Relaxed structures: Al2AsSb

Biaxial strain was applied to Al2AsSb in the (001) plane. Positive strain is tensile. Indices refer to the conventional cell of the ordered crystal (P-4m2). The atoms and the rest of the lattice relaxed, so that the only stress is the imposed one.

Al2AsSb (P-4m2), relaxed in PBEsol+SOC (VASP):
{"group": "P-4m2", "cell": {"a": 4.189, "c": 5.929}, "sites": [["Al", "2g", 0, 0.5, 0.2307], ["As", "1b", 0.5, 0.5, 0], ["Sb", "1d", 0, 0, 0.5]]}

Al2AsSb (P-4m2), relaxed in PBE (SIESTA):
{"group": "P-4m2", "cell": {"a": 4.249, "c": 6.013}, "sites": [["Al", "2g", 0, 0.5, 0.232], ["As", "1b", 0.5, 0.5, 0], ["Sb", "1d", 0, 0, 0.5]]}

Al2AsSb (P-4m2), -2% biaxial strain in the (001) plane, relaxed in PBEsol (Quantum ESPRESSO):
{"group": "P-4m2", "cell": {"a": 4.099, "c": 6.036}, "sites": [["Al", "2g", 0, 0.5, 0.2315], ["As", "1b", 0.5, 0.5, 0], ["Sb", "1d", 0, 0, 0.5]]}

Al2AsSb (P-4m2), -2% biaxial strain in the (001) plane, relaxed in PBEsol+SOC (VASP):
{"group": "P-4m2", "cell": {"a": 4.105, "c": 6.047}, "sites": [["Al", "2g", 0, 0.5, 0.2309], ["As", "1b", 0.5, 0.5, 0], ["Sb", "1d", 0, 0, 0.5]]}

Al2AsSb (P-4m2), -2% biaxial strain in the (001) plane, relaxed in rSCAN (VASP):
{"group": "P-4m2", "cell": {"a": 4.107, "c": 6.045}, "sites": [["Al", "2g", 0, 0.5, 0.2308], ["As", "1b", 0.5, 0.5, 0], ["Sb", "1d", 0, 0, 0.5]]}

Al2AsSb (P-4m2), -2% biaxial strain in the (001) plane, relaxed in PBE (SIESTA):
{"group": "P-4m2", "cell": {"a": 4.164, "c": 6.124}, "sites": [["Al", "2g", 0, 0.5, 0.2321], ["As", "1b", 0.5, 0.5, 0], ["Sb", "1d", 0, 0, 0.5]]}

Al2AsSb (P-4m2), -1% biaxial strain in the (001) plane, relaxed in PBEsol (Quantum ESPRESSO):
{"group": "P-4m2", "cell": {"a": 4.141, "c": 5.979}, "sites": [["Al", "2g", 0, 0.5, 0.2314], ["As", "1b", 0.5, 0.5, 0], ["Sb", "1d", 0, 0, 0.5]]}

Al2AsSb (P-4m2), -1% biaxial strain in the (001) plane, relaxed in PBEsol+SOC (VASP):
{"group": "P-4m2", "cell": {"a": 4.147, "c": 5.989}, "sites": [["Al", "2g", 0, 0.5, 0.2308], ["As", "1b", 0.5, 0.5, 0], ["Sb", "1d", 0, 0, 0.5]]}

Al2AsSb (P-4m2), -1% biaxial strain in the (001) plane, relaxed in rSCAN (VASP):
{"group": "P-4m2", "cell": {"a": 4.149, "c": 5.991}, "sites": [["Al", "2g", 0, 0.5, 0.2308], ["As", "1b", 0.5, 0.5, 0], ["Sb", "1d", 0, 0, 0.5]]}

Al2AsSb (P-4m2), -1% biaxial strain in the (001) plane, relaxed in PBE (SIESTA):
{"group": "P-4m2", "cell": {"a": 4.207, "c": 6.069}, "sites": [["Al", "2g", 0, 0.5, 0.2321], ["As", "1b", 0.5, 0.5, 0], ["Sb", "1d", 0, 0, 0.5]]}

Al2AsSb (P-4m2), +1% biaxial strain in the (001) plane, relaxed in PBEsol (Quantum ESPRESSO):
{"group": "P-4m2", "cell": {"a": 4.225, "c": 5.861}, "sites": [["Al", "2g", 0, 0.5, 0.2312], ["As", "1b", 0.5, 0.5, 0], ["Sb", "1d", 0, 0, 0.5]]}

Al2AsSb (P-4m2), +1% biaxial strain in the (001) plane, relaxed in PBEsol+SOC (VASP):
{"group": "P-4m2", "cell": {"a": 4.231, "c": 5.869}, "sites": [["Al", "2g", 0, 0.5, 0.2306], ["As", "1b", 0.5, 0.5, 0], ["Sb", "1d", 0, 0, 0.5]]}

Al2AsSb (P-4m2), +1% biaxial strain in the (001) plane, relaxed in rSCAN (VASP):
{"group": "P-4m2", "cell": {"a": 4.233, "c": 5.88}, "sites": [["Al", "2g", 0, 0.5, 0.2307], ["As", "1b", 0.5, 0.5, 0], ["Sb", "1d", 0, 0, 0.5]]}

Al2AsSb (P-4m2), +1% biaxial strain in the (001) plane, relaxed in PBE (SIESTA):
{"group": "P-4m2", "cell": {"a": 4.292, "c": 5.956}, "sites": [["Al", "2g", 0, 0.5, 0.232], ["As", "1b", 0.5, 0.5, 0], ["Sb", "1d", 0, 0, 0.5]]}

Al2AsSb (P-4m2), +2% biaxial strain in the (001) plane, relaxed in PBEsol (Quantum ESPRESSO):
{"group": "P-4m2", "cell": {"a": 4.267, "c": 5.799}, "sites": [["Al", "2g", 0, 0.5, 0.2311], ["As", "1b", 0.5, 0.5, 0], ["Sb", "1d", 0, 0, 0.5]]}

Al2AsSb (P-4m2), +2% biaxial strain in the (001) plane, relaxed in PBEsol+SOC (VASP):
{"group": "P-4m2", "cell": {"a": 4.273, "c": 5.807}, "sites": [["Al", "2g", 0, 0.5, 0.2304], ["As", "1b", 0.5, 0.5, 0], ["Sb", "1d", 0, 0, 0.5]]}

Al2AsSb (P-4m2), +2% biaxial strain in the (001) plane, relaxed in rSCAN (VASP):
{"group": "P-4m2", "cell": {"a": 4.275, "c": 5.823}, "sites": [["Al", "2g", 0, 0.5, 0.2306], ["As", "1b", 0.5, 0.5, 0], ["Sb", "1d", 0, 0, 0.5]]}

Al2AsSb (P-4m2), +2% biaxial strain in the (001) plane, relaxed in PBE (SIESTA):
{"group": "P-4m2", "cell": {"a": 4.334, "c": 5.898}, "sites": [["Al", "2g", 0, 0.5, 0.232], ["As", "1b", 0.5, 0.5, 0], ["Sb", "1d", 0, 0, 0.5]]}

Al2AsSb (P-4m2), +2% biaxial strain in the (001) plane, other dimensions held, relaxed in PBEsol (Quantum ESPRESSO):
{"group": "P-4m2", "cell": {"a": 4.267, "c": 5.921}, "sites": [["Al", "2g", 0, 0.5, 0.2316], ["As", "1b", 0.5, 0.5, 0], ["Sb", "1d", 0, 0, 0.5]]}

Al2AsSb (P-4m2), +2% biaxial strain in the (001) plane, other dimensions held, relaxed in PBEsol+SOC (VASP):
{"group": "P-4m2", "cell": {"a": 4.273, "c": 5.929}, "sites": [["Al", "2g", 0, 0.5, 0.231], ["As", "1b", 0.5, 0.5, 0], ["Sb", "1d", 0, 0, 0.5]]}

Al2AsSb (P-4m2), +2% biaxial strain in the (001) plane, other dimensions held, relaxed in rSCAN (VASP):
{"group": "P-4m2", "cell": {"a": 4.275, "c": 5.936}, "sites": [["Al", "2g", 0, 0.5, 0.2311], ["As", "1b", 0.5, 0.5, 0], ["Sb", "1d", 0, 0, 0.5]]}

Al2AsSb (P-4m2), +2% biaxial strain in the (001) plane, other dimensions held, relaxed in PBE (SIESTA):
{"group": "P-4m2", "cell": {"a": 4.334, "c": 6.013}, "sites": [["Al", "2g", 0, 0.5, 0.2325], ["As", "1b", 0.5, 0.5, 0], ["Sb", "1d", 0, 0, 0.5]]}
